Relaxed structures: BeZn3Te4

In BeZn3Te4, a fraction x of the Te atoms was replaced by S. Every composition used one cell of 8 atoms with 4 of these sites, and the atoms and the lattice relaxed.

BeZn3Te3S (Cm), relaxed in PBEsol:
{"group": "Cm", "cell": {"a": 8.153, "b": 8.188, "c": 7.004, "beta": 125.01}, "sites": [["Be", "2a", 0.4856, 0, 0.0202], ["S", "2a", 0.3829, 0, 0.2368], ["Te", "2a", 0.3553, 0.5, 0.2403], ["Te", "4b", 0.3804, 0.2352, 0.7622], ["Zn", "2a", 0.0271, 0, 0.0116], ["Zn", "4b", 0.4942, 0.2289, 0.4834]]}

BeZn3Te2S2 (C2), relaxed in PBEsol:
{"group": "C2", "cell": {"a": 12.344, "b": 5.603, "c": 5.579, "beta": 115.93}, "sites": [["Be", "2b", 0, 0.4537, 0.5], ["S", "4c", 0.1174, 0.2641, 0.3836], ["Te", "4c", 0.1197, 0.7335, 0.8548], ["Zn", "2a", 0, 0.0408, 0], ["Zn", "4c", 0.2498, 0.5051, 0.2916]]}

BeZn3TeS3 (Cm), relaxed in PBEsol:
{"group": "Cm", "cell": {"a": 7.686, "b": 7.635, "c": 6.567, "beta": 125.05}, "sites": [["Be", "2a", 0.469, 0, 0.9811], ["S", "2a", 0.3827, 0, 0.2329], ["S", "4b", 0.3802, 0.2333, 0.7627], ["Te", "2a", 0.3518, 0.5, 0.2379], ["Zn", "2a", 0.0139, 0, 0.9885], ["Zn", "4b", 0.0111, 0.27, 0.5171]]}
